Trigonal Ga2Al2N3Sb from first principles

This crystal was built from Ga2Al2P3Sb (R3m; itself made from AlP by substitution) by replacing P by N.

Method
Structure relaxed by r2SCAN in the program VASP. Relaxed separately: PBEsol (VASP), the machine-learned potential PET-MAD-S 1.6 and MS-B86bl (VASP).

Computing times, on virtual CPUs of a shared Intel Xeon server
Method | k-points | One run
r2SCAN (VASP) | 11×11×11 | 3.4 min on 4 CPUs
PBEsol (VASP) | 11×11×11 | 3.9 min on 1 CPU
MS-B86bl (VASP) | 11×11×11 | 2.9 min on 6 CPUs
HSE06 (VASP) | 10×10×10 | 1.9 h on 16 CPUs
PET-MAD-S 1.6 | n/a | under 1 s on 1 CPU
One run is the wall time to compute the 8-atom cell from scratch, at fixed geometry with those k-points, plus any analysis of its bands, orbitals and charges, which differs between methods. HSE06 (VASP) takes its exact exchange from every second k-point along each axis.

An atom moved by 1.1 Å as the cell relaxed, so its bonds may not be those that it was built with. The cell's proportions changed by 29% as it relaxed. A machine-learned potential finds that this structure, once disturbed, distorts and gains at least 23 meV per atom. MS-B86bl is a meta-GGA “made simple”, meant for molecules on metals. The density of states is a broadened average over interpolated bands, and can be 20% or more from the value at the Fermi level itself.

Properties
Property | Method and value
Formation energy (eV/atom) | r2SCAN gives −0.645, PBEsol gives −0.597, PET-MAD-S 1.6 gives −0.640, MS-B86bl gives −0.430
Volume per atom (Å³) | r2SCAN gives 14.88, PBEsol gives 14.17, PET-MAD-S 1.6 gives 14.79, MS-B86bl gives 14.32
Density of states at E_F (states/eV per atom) | r2SCAN gives 0.13, PBEsol gives 0.12, MS-B86bl gives 0.09
Highest phonon at Γ (cm⁻¹) | PBEsol gives 737, PET-MAD-S 1.6 gives 763

It has no band gap in r2SCAN. It has none in HSE06 either.

Stability
At 0 K, PBEsol finds it unstable against strain.

Structure
data_Ga2Al2N3Sb
_symmetry_space_group_name_H-M 'R3m'
_symmetry_Int_Tables_number 160
_cell_length_a 3.14
_cell_length_b 3.14
_cell_length_c 41.812
_cell_angle_alpha 90
_cell_angle_beta 90
_cell_angle_gamma 120
loop_
_atom_site_label
_atom_site_fract_x
_atom_site_fract_y
_atom_site_fract_z
Al1 0 0 0.4838
Al2 0 0 0.2102
N1 0 0 0.7093
N2 0 0 0.4389
N3 0 0 0.1647
Ga1 0 0 0.0258
Ga2 0 0 0.7557
Sb1 0 0 0.9615